Relaxed structures: GeSi5C2

Films of GeSi5C2 with (11-20) faces were cut to different thicknesses. Each has the bulk's composition, and bare surfaces. The in-plane lattice was held at the bulk's, and all atoms relaxed.

The (11-20) surface of GeSi5C2 (P3m1), 5.0 Å film, relaxed in r2SCAN (VASP):
24
Lattice="11.829 0 0 0 5.9395 0 0 0 16.366" pbc="T T F"
Si 0.414 5.162 6.032
Si 6.397 5.223 5.978
Ge 5.272 3.154 6.493
Si 11.155 3.193 6.6
C 3.406 3.051 6.744
C 9.381 3.061 6.731
Si 2.526 4.64 6.939
Si 8.497 4.65 6.936
C 9.346 0.001 8.183
Si 0.458 1.856 8.183
Si 2.851 1.926 8.183
Si 6.437 1.884 8.183
Si 8.831 1.941 8.183
Ge 5.349 5.639 8.183
Si 11.236 5.644 8.183
C 3.341 5.934 8.183
Si 2.526 4.64 9.427
Si 8.497 4.65 9.43
C 3.406 3.051 9.622
C 9.381 3.061 9.635
Si 11.155 3.193 9.766
Ge 5.272 3.154 9.873
Si 0.414 5.162 10.334
Si 6.397 5.223 10.388

The (11-20) surface of GeSi5C2 (P3m1), 5.0 Å film, relaxed in PBEsol (GPAW):
24
Lattice="11.9898 0 0 0 5.8536 0 0 0 16.366" pbc="T T F"
Si 0.428 5.136 6.014
Si 6.496 5.216 5.97
Ge 5.346 3.122 6.506
Si 11.3 3.171 6.629
C 3.455 2.99 6.73
C 9.51 3.008 6.715
Si 2.544 4.567 6.945
Si 8.598 4.587 6.944
C 9.48 0.002 8.183
Si 0.485 1.792 8.183
Si 6.552 1.813 8.183
Si 2.909 1.886 8.183
Si 8.976 1.907 8.183
Ge 5.383 5.478 8.183
Si 11.362 5.49 8.183
C 3.38 5.84 8.183
Si 2.544 4.567 9.421
Si 8.598 4.587 9.422
C 3.455 2.99 9.636
C 9.51 3.008 9.651
Si 11.3 3.171 9.737
Ge 5.346 3.122 9.86
Si 0.428 5.136 10.352
Si 6.496 5.216 10.396

The (11-20) surface of GeSi5C2 (P3m1), 6.7 Å film, relaxed in r2SCAN (VASP):
32
Lattice="11.829 0 0 0 5.9395 0 0 0 18.049" pbc="T T F"
Si 6.404 5.165 5.747
Si 0.415 5.104 5.83
Ge 5.297 3.244 6.595
Si 11.198 3.274 6.726
C 3.411 3.128 6.917
Si 8.447 4.701 6.944
C 9.403 3.159 6.952
Si 2.471 4.674 6.961
Ge 5.344 5.731 7.915
Si 11.227 5.728 7.926
C 3.32 5.917 8.118
C 9.304 5.932 8.109
Si 0.409 1.859 8.2
Si 2.816 1.918 8.206
Si 6.381 1.891 8.174
Si 8.785 1.929 8.214
Si 0.409 4.828 9.849
Si 2.816 4.887 9.843
Si 8.785 4.899 9.835
C 3.32 2.947 9.931
C 9.304 2.963 9.94
Si 6.381 4.861 9.875
Ge 5.344 2.762 10.134
Si 11.227 2.758 10.123
C 3.411 0.158 11.132
C 9.403 0.189 11.097
Si 2.471 1.705 11.088
Si 8.447 1.731 11.105
Si 11.198 0.305 11.323
Ge 5.297 0.274 11.454
Si 0.415 2.134 12.219
Si 6.404 2.195 12.302

The (11-20) surface of GeSi5C2 (P3m1), 6.7 Å film, relaxed in PBEsol (GPAW):
32
Lattice="11.9898 0 0 0 5.8536 0 0 0 18.049" pbc="T T F"
Si 6.493 5.14 5.731
Si 0.424 5.063 5.795
Ge 5.364 3.197 6.579
Si 11.355 3.237 6.73
C 3.454 3.074 6.897
C 9.539 3.109 6.933
Si 2.474 4.603 6.981
Si 8.536 4.629 6.967
Ge 5.39 5.615 7.918
Si 11.36 5.612 7.917
C 3.365 5.831 8.137
C 9.439 5.847 8.127
Si 0.432 1.825 8.217
Si 2.867 1.89 8.217
Si 6.497 1.863 8.18
Si 8.932 1.903 8.228
Si 0.432 4.752 9.832
Si 2.867 4.816 9.832
Si 8.932 4.83 9.821
C 3.365 2.904 9.912
C 9.439 2.92 9.922
Si 6.497 4.79 9.869
Ge 5.39 2.688 10.131
Si 11.36 2.686 10.132
C 9.539 0.182 11.116
Si 2.474 1.676 11.068
Si 8.536 1.703 11.082
C 3.454 0.147 11.152
Si 11.355 0.31 11.319
Ge 5.364 0.27 11.47
Si 0.424 2.136 12.254
Si 6.493 2.213 12.318

The (11-20) surface of GeSi5C2 (P3m1), 8.4 Å film, relaxed in r2SCAN (VASP):
40
Lattice="11.829 0 0 0 5.9395 0 0 0 19.732" pbc="T T F"
Si 6.406 5.247 5.785
Si 0.416 5.171 5.871
Ge 5.262 3.271 6.465
Si 11.177 3.302 6.641
C 3.403 3.152 6.896
C 9.396 3.179 6.923
Si 2.454 4.687 7.011
Si 8.431 4.712 6.995
Ge 5.334 5.752 7.945
Si 0.434 1.861 8.019
Si 6.405 1.901 7.962
Si 11.214 5.752 7.967
C 9.292 0.007 8.214
Si 2.809 1.95 8.215
Si 8.776 1.959 8.217
C 3.308 5.936 8.216
Ge 5.354 2.777 9.866
Si 11.238 2.799 9.866
C 3.32 2.869 9.866
C 9.3 2.872 9.866
Si 0.385 4.868 9.866
Si 2.802 4.881 9.866
Si 6.37 4.868 9.866
Si 8.777 4.891 9.866
C 9.292 0.007 11.518
Si 2.809 1.95 11.517
Si 8.776 1.959 11.515
C 3.308 5.936 11.516
Si 0.434 1.861 11.713
Si 6.405 1.901 11.77
Ge 5.334 5.752 11.787
Si 11.214 5.752 11.765
Si 2.454 4.687 12.721
Si 8.431 4.712 12.737
C 3.403 3.152 12.836
C 9.396 3.179 12.809
Si 11.177 3.302 13.091
Ge 5.262 3.271 13.267
Si 0.416 5.171 13.861
Si 6.406 5.247 13.947

The (11-20) surface of GeSi5C2 (P3m1), 8.4 Å film, relaxed in PBEsol (GPAW):
40
Lattice="11.9898 0 0 0 5.8536 0 0 0 19.732" pbc="T T F"
Si 6.508 5.284 5.807
Si 0.43 5.166 5.855
Ge 5.316 3.246 6.414
Si 11.318 3.289 6.639
C 3.441 3.099 6.882
C 9.522 3.126 6.904
Si 2.444 4.608 7.059
Si 8.508 4.636 7.052
Si 6.522 1.863 7.916
Si 0.458 1.83 8.003
Ge 5.364 5.61 7.978
Si 11.343 5.629 7.981
C 9.431 0.009 8.239
Si 2.858 1.917 8.219
Si 8.916 1.924 8.22
C 3.346 5.849 8.241
Ge 5.421 2.669 9.866
Si 11.383 2.724 9.866
C 3.378 2.83 9.866
C 9.438 2.838 9.866
Si 0.43 4.78 9.866
Si 2.858 4.801 9.866
Si 6.508 4.759 9.866
Si 8.931 4.814 9.866
C 9.431 0.009 11.493
Si 2.858 1.917 11.513
Si 8.916 1.924 11.512
C 3.346 5.849 11.491
Si 0.458 1.83 11.729
Si 6.522 1.863 11.816
Ge 5.364 5.61 11.754
Si 11.343 5.629 11.751
Si 2.444 4.608 12.673
Si 8.508 4.636 12.68
C 3.441 3.099 12.85
C 9.522 3.126 12.828
Si 11.318 3.289 13.093
Ge 5.316 3.246 13.318
Si 0.43 5.166 13.877
Si 6.508 5.284 13.925
